Orthorhombic GeSi11 from first principles

The starting structure is that of Si (Fd-3m), with 1/12 of the Si replaced by Ge in one ordered arrangement.

PBE: plane-wave DFT (GPAW), gave the structure
HSE06: hybrid DFT (VASP), at the PBE geometry
PET-OMAD-S: machine-learned potential, relaxed for itself
GLLB-SC: DFT with a model potential (GPAW), at the PBE geometry

Computing times, on virtual CPUs of a shared server
Method | k-points | One run
PBE (GPAW) | 7×2×5 | 4.2 min on 2 CPUs
GLLB-SC (GPAW) | 7×2×5 | 6.4 min on 2 CPUs
HSE06 (VASP) | 4×1×3 | not given
PET-OMAD-S | n/a | under 1 s on 1 CPU
One run is the wall time to compute the 12-atom cell from scratch, at fixed geometry with those k-points, plus any analysis of its bands, orbitals and charges, which differs between methods.

The HSE06 k-mesh misses a band edge, which was reached by a step of 0.13 eV along the PBE bands.

Property | Method and value
Band gap (eV) | PBE gives 0.57, HSE06 gives 1.21, GLLB-SC gives 1.04
Formation energy (eV/atom) | PBE gives 0.009, PET-OMAD-S gives 0.002
Volume per atom (Å³) | PBE gives 20.77, PET-OMAD-S gives 20.23
Bulk modulus (GPa) | PET-OMAD-S gives 86
Harmonic-mean hole mass (m_e) | PBE gives 0.21, GLLB-SC gives 0.23

In PBE the gap is indirect; the valence edge is mainly Si p; the conduction edge is mainly Si s and Si p.

At 0 K, PET-OMAD-S finds no imaginary vibration in a supercell of 48 atoms.

The crystal is orthorhombic (Pmm2). Its primitive cell in extended XYZ format, in Å:
12
Lattice="3.8886 0 0 0 11.6729 0 0 0 5.4901" pbc="T T T"
Si 0 5.836 1.427
Si 0 3.869 2.747
Si 0 9.736 1.363
Si 0 7.804 2.747
Si 1.944 0 4.109
Si 1.944 9.744 5.488
Si 0 1.937 1.363
Si 0 0 2.741
Si 1.944 3.849 4.105
Si 1.944 1.929 5.488
Si 1.944 7.824 4.105
Ge 1.944 5.836 0.003